Relaxed structures: HfTaNb2N4

In HfTaNb2N4 at 2.5 GPa, every Hf atom was replaced by Ti or Zr. Each began in the structure of HfTaNb2N4, and the atoms and the lattice relaxed at 2.5 GPa within its symmetry.

HfTaNb2N4 (P2/m), at 2.5 GPa, relaxed in PBE (VASP):
{"group": "P2/m", "cell": {"a": 5.43, "b": 3.141, "c": 5.434, "beta": 109.48}, "sites": [["Hf", "1d", 0.5, 0, 0], ["N", "2m", 0.2452, 0, 0.2427], ["N", "2n", 0.25, 0.5, 0.7566], ["Nb", "1c", 0, 0, 0.5], ["Nb", "1h", 0.5, 0.5, 0.5], ["Ta", "1b", 0, 0.5, 0]]}

HfTaNb2N4 (P2/m), at 2.5 GPa, relaxed in LAK (VASP):
{"group": "P2/m", "cell": {"a": 5.456, "b": 3.155, "c": 5.486, "beta": 109.33}, "sites": [["Hf", "1d", 0.5, 0, 0], ["N", "2m", 0.2424, 0, 0.2356], ["N", "2n", 0.2519, 0.5, 0.7639], ["Nb", "1c", 0, 0, 0.5], ["Nb", "1h", 0.5, 0.5, 0.5], ["Ta", "1b", 0, 0.5, 0]]}

TiTaNb2N4 (P2/m), at 2.5 GPa, relaxed in PBE (VASP):
{"group": "P2/m", "cell": {"a": 5.331, "b": 3.084, "c": 5.372, "beta": 109.27}, "sites": [["N", "2m", 0.2512, 0, 0.2396], ["N", "2n", 0.2584, 0.5, 0.7634], ["Nb", "1c", 0, 0, 0.5], ["Nb", "1h", 0.5, 0.5, 0.5], ["Ta", "1b", 0, 0.5, 0], ["Ti", "1d", 0.5, 0, 0]]}

TiTaNb2N4 (P2/m), at 2.5 GPa, relaxed in LAK (VASP):
{"group": "P2/m", "cell": {"a": 5.349, "b": 3.099, "c": 5.435, "beta": 109.13}, "sites": [["N", "2m", 0.2486, 0, 0.234], ["N", "2n", 0.2592, 0.5, 0.7685], ["Nb", "1c", 0, 0, 0.5], ["Nb", "1h", 0.5, 0.5, 0.5], ["Ta", "1b", 0, 0.5, 0], ["Ti", "1d", 0.5, 0, 0]]}

ZrTaNb2N4 (P2/m), at 2.5 GPa, relaxed in PBE (VASP) (doubtful):
{"group": "P2/m", "cell": {"a": 5.436, "b": 3.154, "c": 5.451, "beta": 109.54}, "sites": [["N", "2m", 0.2455, 0, 0.2416], ["N", "2n", 0.2498, 0.5, 0.757], ["Nb", "1d", 0.5, 0, 0], ["Nb", "1h", 0.5, 0.5, 0.5], ["Ta", "1b", 0, 0.5, 0], ["Zr", "1c", 0, 0, 0.5]]}

ZrTaNb2N4 (P2/m), at 2.5 GPa, relaxed in LAK (VASP):
{"group": "P2/m", "cell": {"a": 5.477, "b": 3.174, "c": 5.493, "beta": 109.46}, "sites": [["N", "2m", 0.2393, 0, 0.2371], ["N", "2n", 0.2449, 0.5, 0.7581], ["Nb", "1d", 0.5, 0, 0], ["Nb", "1h", 0.5, 0.5, 0.5], ["Ta", "1b", 0, 0.5, 0], ["Zr", "1c", 0, 0, 0.5]]}
